Crystal record: ErVB4 (Pbam)

The starting structure is Materials Project mp-10983.

VASP relaxed the atoms and the lattice in PBE, with PBE PAW potentials (B, V_pv, Er_3), a 520 eV cutoff, Gaussian smearing of 0.1 eV and 5×2×8 k-points along the computed cell's own vectors. The spins are collinear and spin–orbit coupling is left out, so no moment has an orbital part. An atom's moment is the part within a sphere round it, so the atoms' moments needn't add up to the cell's.

Computing times, on virtual CPUs of a shared Intel Xeon server
Method | k-points | Work | Runs | Total CPU time
PBE (VASP) | 5×2×8 | 1 cell of 24 atoms, relaxed | 4 | 1.9 h
A total includes any relaxation, mostly from another method's geometry, and further runs for band edges, spin states, other properties or references, whose cells and meshes can differ.

The 4f electrons of Er are frozen in the core, as in Er³⁺, so no computed moment includes theirs. By Hund's rules the free ion has 9 μB, from spin and orbit together, and a crystal's field can lower that. The PBE formation energy is against the pure elements, each relaxed by the same method, and has no fitted corrections. In a test on known compounds, such values lay typically 0.05 eV per atom from measured enthalpies, and over 0.18 in one case of ten. It doesn't show whether the crystal is stable against other compounds.

Property | Method and value
Net spin moment of the 24-atom cell, without the 4f electrons of Er | PBE gives 0.00 μB
Formation energy | PBE gives −0.730 eV/atom
Volume | PBE gives 9.87 Å³ per atom

In PBE the state given has no atom with a moment of 0.1 μB or more, and no gap or one of under 0.1 eV. Its spins started with sizes of 2.5 μB on V. The crystal was first relaxed from a start with parallel spins, and two other patterns of signs were then tried at that geometry. Both ended with much the same moments as the first. An order that wasn't tried may lie lower. The relaxation kept the symmetry of the atoms and their starting spins. Any distortions of under 0.02 Å were then averaged out.

The crystal is orthorhombic (Pbam). Its 24-atom cell in fractional coordinates:
a, b, c = 5.981, 11.58, 3.419 Å; α, β, γ = 90°, 90°, 90°
B 0.287 0.6859 0
B 0.713 0.3141 0
B 0.787 0.8141 0
B 0.213 0.1859 0
B 0.3651 0.5324 0
B 0.6349 0.4676 0
B 0.8651 0.9676 0
B 0.1349 0.0324 0
B 0.0229 0.3073 0
B 0.9771 0.6927 0
B 0.5229 0.1927 0
B 0.4771 0.8073 0
B 0.1152 0.4523 0
B 0.8848 0.5477 0
B 0.6152 0.0477 0
B 0.3848 0.9523 0
V 0.1278 0.5833 0.5
V 0.8722 0.4167 0.5
V 0.6278 0.9167 0.5
V 0.3722 0.0833 0.5
Er 0.1243 0.8485 0.5
Er 0.8757 0.1515 0.5
Er 0.6243 0.6515 0.5
Er 0.3757 0.3485 0.5

Spin moments in μB, without the 4f electrons of Er, in the same order of atoms:
PBE: 0.00 0.00 0.00 0.00 0.00 0.00 0.00 0.00 0.00 0.00 0.00 0.00 0.00 0.00 0.00 0.00 0.00 0.00 0.00 0.00 0.00 0.00 0.00 0.00

The measured lattice constant c is 3.434 Å at 293 K (Chaban et al., 2002; one of 2 reports), while PBE gives 3.419 Å. The measured lattice constant a is 5.971 Å (Kilschautzky, 2023; one of 2 reports), while PBE gives 5.981 Å. The measured lattice constant b is 11.56 Å (Kilschautzky, 2023; one of 2 reports), while PBE gives 11.580 Å.